Relaxed structures: BaMgSnAs2

In BaMgSnAs2, one Ba atom in 6 was replaced by K or Ca. All runs used one cell of 30 atoms, in which the atoms and the lattice relaxed.

BaMgSnAs2 (Cc), relaxed in PBEsol:
{"group": "Cc", "cell": {"a": 4.541, "b": 16.912, "c": 7.129, "beta": 90.0}, "sites": [["As", "4a", 0.0001, 0.4503, 0.5277], ["As", "4a", 0.5, 0.3305, 0.9937], ["Ba", "4a", 0, 0.1883, 0.0011], ["Mg", "4a", 0.5, 0.0967, 0.3915], ["Sn", "4a", 0.5, 0.4752, 0.1978]]}

K substituting for Ba in BaMgSnAs2 (Cc), 1 in 6, relaxed in PBEsol:
30
Lattice="4.5292 0.0065 -7.0523 -6.7933 8.5025 -0.0074 6.7933 8.5025 -0.008" pbc="T T T"
As 4.523 2.851 -6.965
As 2.273 11.351 -7.039
Mg 4.566 10.13 -6.295
Mg 9.016 10.146 -6.271
Mg 0.004 10.129 -6.247
Sn -2.32 8.135 -4.911
Sn 2.312 8.11 -4.918
Sn 6.801 8.078 -4.929
As 2.196 0.87 -3.655
As 4.581 9.368 -3.678
K -0.008 3.309 -3.588
As 0.019 9.368 -3.642
Ba 2.304 11.729 -3.575
As 4.486 14.209 -3.555
Ba 4.499 3.208 -3.533
As 2.305 5.689 -3.544
As 0.003 14.124 -3.538
Mg -0.003 6.838 -2.815
Mg 4.562 6.876 -2.754
Mg 2.234 15.384 -2.752
Sn -2.27 8.888 -1.403
Sn 2.265 8.868 -1.441
Sn 6.795 8.979 -1.415
As -0.023 7.621 -0.176
Ba 2.256 5.269 -0.052
As -4.526 7.636 -0.127
As 4.552 7.635 -0.135
As 2.263 11.326 -0.112
Ba -2.268 5.259 -0.037
Ba 0.013 13.777 -0.017

K substituting for Ba in BaMgSnAs2 (Cc), 1 in 6, relaxed in HSE06:
30
Lattice="4.5435 0.0087 -7.2577 -6.8113 8.5704 -0.008 6.8115 8.5706 -0.0128" pbc="T T T"
Ba 4.558 13.897 -7.261
As 2.28 11.417 -7.21
As 4.54 2.847 -7.121
Mg 4.58 10.18 -6.479
Mg 9.04 10.194 -6.458
Mg 0.008 10.172 -6.416
Sn 2.325 8.147 -5.023
Sn 6.818 8.121 -5.046
Sn -2.33 8.176 -5.019
As 2.207 0.858 -3.851
As 4.588 9.424 -3.875
As 0.024 9.419 -3.828
K -0.006 3.335 -3.687
Ba 2.315 11.831 -3.662
Ba 4.51 3.24 -3.626
As -2.311 5.779 -3.626
As 2.311 5.76 -3.616
As 0.004 14.275 -3.612
Mg -0.004 6.921 -2.889
Mg 4.572 6.969 -2.832
Mg 2.246 15.545 -2.838
Sn 2.263 8.957 -1.462
Sn -2.274 8.992 -1.413
Sn 6.818 9.08 -1.424
As -0.026 7.703 -0.265
As -4.533 7.724 -0.225
As 4.564 7.72 -0.23
As 2.267 11.384 -0.107
Ba -2.273 5.297 -0.017
Ba 2.262 5.306 -0.037

Ca substituting for Ba in BaMgSnAs2 (Cc), 1 in 6, relaxed in PBEsol:
30
Lattice="4.548 0.0255 -7.0571 -6.8215 8.3678 -0.0291 6.8171 8.3645 -0.0318" pbc="T T T"
As 2.285 11.223 -7.037
As 6.816 11.244 -6.942
Mg -0.013 10.031 -6.337
Mg 4.544 10.009 -6.256
Mg 9.103 10.005 -6.305
Sn -2.26 7.988 -4.959
Sn 2.214 7.985 -4.957
Sn 6.831 7.974 -4.974
As 2.165 0.914 -3.673
Ca 0.009 3.19 -3.692
As -0.026 9.223 -3.731
As 4.708 9.303 -3.664
As 2.223 5.482 -3.553
Ba 2.291 11.507 -3.569
As 4.575 13.855 -3.578
Ba 4.522 3.153 -3.541
As 0.001 13.894 -3.549
Mg -0.008 6.718 -2.799
Mg 4.523 6.766 -2.831
Mg 2.283 15.136 -2.812
Sn 6.801 8.796 -1.485
Sn -2.26 8.772 -1.419
Sn 2.261 8.796 -1.39
As -0.007 7.529 -0.207
As 4.511 7.523 -0.227
Ba -2.256 5.175 -0.06
Ba 2.264 5.199 -0.054
As -4.485 7.514 -0.147
Ba -0.003 13.586 -0.079
As -0.004 2.826 -0.038
